Relaxed structures: Hf3CN2

The amount of B in Hf3CN2 was varied, by putting it in place of one N atom in cells of 54, 24 and 12 atoms. In each cell the atoms and the lattice relaxed.

Hf3CN2 (P-3m1), relaxed in PBEsol (VASP):
{"group": "P-3m1", "cell": {"a": 3.208, "c": 7.835}, "sites": [["C", "1b", 0, 0, 0.5], ["Hf", "1a", 0, 0, 0], ["Hf", "2d", "1/3", "2/3", 0.6647], ["N", "2d", "1/3", "2/3", 0.1614]]}

B substituting for N in Hf3CN2 (P-3m1), 5.56% B, relaxed in PBEsol (VASP):
{"group": "R3m", "cell": {"a": 9.645, "c": 23.572}, "sites": [["B", "3a", 0, 0, 0.0563], ["C", "9b", 0.2206, 0.1103, 0.2774], ["C", "9b", 0.2212, 0.4425, 0.6104], ["C", "9b", 0.2217, 0.1109, 0.6112], ["Hf", "3a", 0, 0, 0.2214], ["Hf", "3a", 0, 0, 0.5564], ["Hf", "3a", 0, 0, 0.8912], ["Hf", "9b", 0.1095, 0.5548, 0.6661], ["Hf", "9b", 0.1096, 0.5548, 0.3328], ["Hf", "9b", 0.1111, 0.5555, 0.9988], ["Hf", "9b", 0.2208, 0.4417, 0.1107], ["Hf", "9b", 0.2214, 0.1107, 0.1112], ["Hf", "9b", 0.2222, 0.1111, 0.7782], ["Hf", "18c", 0.0002, 0.3338, 0.5563], ["N", "3a", 0, 0, 0.3913], ["N", "3a", 0, 0, 0.7241], ["N", "9b", 0.1077, 0.5538, 0.8326], ["N", "9b", 0.1097, 0.2193, 0.8319], ["N", "9b", 0.1104, 0.2209, 0.4979], ["N", "18c", 0.0038, 0.3336, 0.3907]]}

B substituting for N in Hf3CN2 (P-3m1), 12.5% B, relaxed in PBEsol (VASP):
{"group": "P3m1", "cell": {"a": 6.45, "c": 7.878}, "sites": [["B", "1a", 0, 0, 0.8364], ["C", "1c", "2/3", "1/3", 0.4966], ["C", "3d", 0.1674, 0.3347, 0.4979], ["Hf", "1a", 0, 0, 0.3374], ["Hf", "1b", "1/3", "2/3", 0.6635], ["Hf", "1c", "2/3", "1/3", 0.9988], ["Hf", "3d", 0.0003, 0.5001, 0.3364], ["Hf", "3d", 0.1667, 0.3333, 0.9993], ["Hf", "3d", 0.3357, 0.1678, 0.6642], ["N", "1b", "1/3", "2/3", 0.1656], ["N", "3d", 0.0004, 0.5002, 0.8401], ["N", "3d", 0.3368, 0.1684, 0.1628]]}

B substituting for N in Hf3CN2 (P-3m1), 25% B, relaxed in PBEsol (VASP):
12
Lattice="3.2322 0 0 -1.6161 2.7991 0 0 0 15.9204" pbc="T T T"
N 0 1.866 1.238
Hf 1.616 0.933 2.601
C 0 0 3.857
Hf 0 1.866 5.211
B 1.616 0.933 6.653
Hf 0 0 8.045
N 0 1.866 9.386
Hf 1.616 0.933 10.703
C 0 0 11.985
Hf 0 1.866 13.296
N 1.616 0.933 14.637
Hf 0 0 15.87

B substituting for N in Hf3CN2 (P-3m1), 25% B, relaxed in PBE (Quantum ESPRESSO):
12
Lattice="3.2691 0 0 -1.6345 2.8311 0 0 0 16.0839" pbc="T T T"
N 0 1.887 1.247
Hf 1.635 0.944 2.646
C 0 0 3.896
Hf 0 1.887 5.278
B 1.635 0.944 6.722
Hf 0 0 8.108
N 0 1.887 9.484
Hf 1.635 0.944 10.81
C 0 0 12.106
Hf 0 1.887 13.422
N 1.635 0.944 14.791
Hf 0 0 16.036

B substituting for N in Hf3CN2 (P-3m1), 25% B, relaxed in r2SCAN (VASP):
12
Lattice="3.2539 0 0 -1.627 2.818 0 0 0 15.9817" pbc="T T T"
N 0 1.879 1.232
Hf 1.627 0.939 2.639
C 0 0 3.862
Hf 0 1.879 5.257
B 1.627 0.939 6.682
Hf 0 0 8.045
N 0 1.879 9.432
Hf 1.627 0.939 10.735
C 0 0 12.028
Hf 0 1.879 13.338
N 1.627 0.939 14.703
Hf 0 0 15.93
